Relaxed structures: GeSi3

Biaxial strain was applied to GeSi3 in the (001) plane. Positive strain is tensile. Indices refer to the conventional cell of the ordered crystal (C2). On the tetragonal axes of the simpler crystal in which Si and Ge aren't told apart, (001) is of the type {101}. The atoms and the rest of the lattice relaxed, so that the only stress is the imposed one.

GeSi3 (C2), -1.5% biaxial strain in the (001) plane, relaxed in PBEsol (GPAW):
{"group": "C2", "cell": {"a": 7.648, "b": 6.623, "c": 7.79, "beta": 119.34}, "sites": [["Ge", "4c", 0.1839, 0.1794, 0.0946], ["Si", "4c", 0.1766, 0.816, 0.0925], ["Si", "4c", 0.1769, 0.8242, 0.5852], ["Si", "4c", 0.1785, 0.1804, 0.5891]]}

GeSi3 (C2), -3% biaxial strain in the (001) plane, relaxed in PBEsol (GPAW):
{"group": "C2", "cell": {"a": 7.531, "b": 6.522, "c": 7.82, "beta": 118.66}, "sites": [["Ge", "4c", 0.1842, 0.1809, 0.0962], ["Si", "4c", 0.1767, 0.8146, 0.0931], ["Si", "4c", 0.1773, 0.8228, 0.5858], ["Si", "4c", 0.1786, 0.1817, 0.5907]]}

GeSi3 (C2), -4.5% biaxial strain in the (001) plane, relaxed in PBEsol (GPAW):
{"group": "C2", "cell": {"a": 7.415, "b": 6.421, "c": 7.867, "beta": 118.06}, "sites": [["Ge", "4c", 0.0872, 0.8173, 0.9024], ["Si", "4c", 0.0832, 0.187, 0.906], ["Si", "4c", 0.0869, 0.3166, 0.4078], ["Si", "4c", 0.0911, 0.679, 0.4132]]}

GeSi3 (C2), -4.5% biaxial strain in the (001) plane, other dimensions held, relaxed in PBEsol (GPAW):
{"group": "C2", "cell": {"a": 7.415, "b": 6.421, "c": 7.672, "beta": 118.8}, "sites": [["Ge", "4c", 0.0877, 0.8191, 0.9029], ["Si", "4c", 0.0847, 0.1857, 0.9073], ["Si", "4c", 0.0876, 0.318, 0.4086], ["Si", "4c", 0.0926, 0.6772, 0.4147]]}
